Crystal record: ScCrAs2 (R-3m)

The starting structure is a calculated one from the Alexandria database (agm003169651).

How was it computed?
GPAW relaxed the cell in PBEsol, with GPAW's PBE PAW data sets, plane waves to 550 eV, Gaussian smearing of 0.1 eV. That geometry also served for the hybrid HSE06 (VASP) and LDA+SOC (VASP).

Computing times, on virtual CPUs of a shared Intel Xeon server
Method | k-points | One run
PBEsol (GPAW) | 12×12×12 | 3.8 min on 8 CPUs
LDA+SOC (VASP) | 12×12×12 | not given
r2SCAN (VASP) | 12×12×12 | not given
mBEEF (VASP) | 12×12×12 | not given
HSE06 (VASP) | 12×12×12 | not given
PBEsol+DMFT (w2dynamics) | 10×10×10 | not given
One run is the wall time to compute the 4-atom cell from scratch, at fixed geometry with those k-points, plus any analysis of its bands, orbitals and charges, which differs between methods. HSE06 (VASP) takes its exact exchange from every second k-point along each axis. DMFT's k-points and times are for primitive cells, which can have fewer atoms, and one run covers its bands and all the iterations of its loop.

The Fermi velocity is from interpolated bands, which at times puts it 10 to 20% too low. HSE06 tends to make a metal's bands too wide and its moments too large, so a GGA is often nearer to measurement. The density of states is a broadened average over interpolated bands, and can be 20% or more from the value at the Fermi level itself. Bulk ScCrAs2 was computed with parallel spins. At its relaxed geometry under PBEsol, the lower of two antiparallel starts ends about 25 meV per magnetic atom higher, and no other order was tried.

Where are the atoms?
data_ScCrAs2
_symmetry_space_group_name_H-M 'R-3m'
_symmetry_Int_Tables_number 166
_cell_length_a 3.757
_cell_length_b 3.757
_cell_length_c 17.233
_cell_angle_alpha 90
_cell_angle_beta 90
_cell_angle_gamma 120
loop_
_atom_site_label
_atom_site_fract_x
_atom_site_fract_y
_atom_site_fract_z
Sc1 0 0 0
Cr1 0 0 0.5
As1 0 0 0.2409

What does the calculation predict?
Property | PBEsol | HSE06 | LDA+SOC
Spin moment per atom (μB) | 0.68 | 0.73 | 0.66
Volume per atom (Å³) | 17.55 | n/a | n/a
Density of states at E_F (states/eV per atom) | 0.22 | 0.08 | 0.28
Mean Fermi velocity (10⁵ m/s) | 5.9 | n/a | n/a

It has no band gap in PBEsol, and the states at the Fermi level are mainly Cr d and Sc d. It has none in HSE06 either. Dynamical mean-field theory (PBEsol+DMFT in w2dynamics; U = 4.5 eV and J = 0.7 eV on Cr d; a static U of 2 eV on As p) describes the paramagnet at 600 K. Such results depend on U and J, and some true Mott insulators stay metals. The paramagnet is a bad metal, in which d electrons of Cr scatter too strongly to form quasiparticles, so it has no mass enhancement. It has unscreened d moments of up to 3.0 μB.

What is known of its stability?
At 0 K, the machine-learned potential SevenNet-l3i5 finds no imaginary vibration in a supercell of 32 atoms.